Computed properties of Fe6AlCd (Pm-3)

Fe6AlCd was derived from Fe3Al (Pm-3n) by making a 1 + 1 superlattice of Al and Cd (001) planes.

How was it computed?
PBEsol: plane-wave DFT (VASP), gave the structure
MACE-MPA-0: machine-learned potential, relaxed for itself

Computing times, on virtual CPUs of a shared Intel Xeon server
Method | k-points | One run
PBEsol (VASP) | 8×8×8 | not given
r2SCAN (GPAW) | 8×8×8 | 3.4 min on 8 CPUs
MACE-MPA-0 | n/a | under 1 s on 1 CPU
PBEsol+DMFT (w2dynamics) | 8×8×8 | not given
One run is the wall time to compute the 8-atom cell from scratch, at fixed geometry with those k-points, plus any analysis of its bands, orbitals and charges, which differs between methods. DMFT's k-points and times are for primitive cells, which can have fewer atoms, and one run covers its bands and all the iterations of its loop.

The orbital moments come from the runs for the magnetic anisotropy, which add spin-orbit coupling to each method's collinear density on a finer k-mesh than the one listed (in the first method, 10×10×10), with the spins along a cube axis. The element is Fe. Such a moment is a mean over its atoms, is positive along an atom's spin, and counts only what lies near the atom, in a way that differs between programs. In tests, PBEsol's were about right for Ni, but 25 to 40% below the measured ones for Fe and Co. Bulk Fe6AlCd (1 + 1 superlattice) was computed with parallel spins. At its relaxed geometry under PBEsol, the lower of two antiparallel starts ends about 100 meV per magnetic atom higher, and no other order was tried.

Where are the atoms?
The crystal is cubic (Pm-3). Its primitive cell in extended XYZ format, in Å:
8
Lattice="4.6263 0 0 0 4.6263 0 0 0 4.6263" pbc="T T T"
Cd 0 0 0
Al 2.313 2.313 2.313
Fe 3.438 0 2.313
Fe 1.188 0 2.313
Fe 2.313 1.188 0
Fe 2.313 3.438 0
Fe 0 2.313 3.438
Fe 0 2.313 1.188

What does the calculation predict?
Property | Method and value
Formation energy (eV/atom) | PBEsol gives 0.138, MACE-MPA-0 gives 0.118
Spin moment per atom (μB) | PBEsol gives 1.64
Volume per atom (Å³) | PBEsol gives 12.38, MACE-MPA-0 gives 13.11
Orbital moment of the most magnetic element (μB) | PBEsol gives 0.056

It has no band gap in PBEsol, and the states at the Fermi level are mainly Fe d. LDA in the program GPAW has no result, as it didn't converge within the allowed steps. Dynamical mean-field theory (PBEsol+DMFT in w2dynamics; U = 6.6 eV and J = 0.82 eV on Fe d) describes the paramagnet at 600 K. Such results depend on U and J. The paramagnet is a metal whose quasiparticles are damped, so its mass enhancement is rough. It has a mass enhancement of 4.1 and unscreened d moments of up to 1.7 μB.

What is known of its stability?
At 0 K, MACE-MPA-0 finds almost no stiffness against one strain. In PBEsol it is unstable against its elements.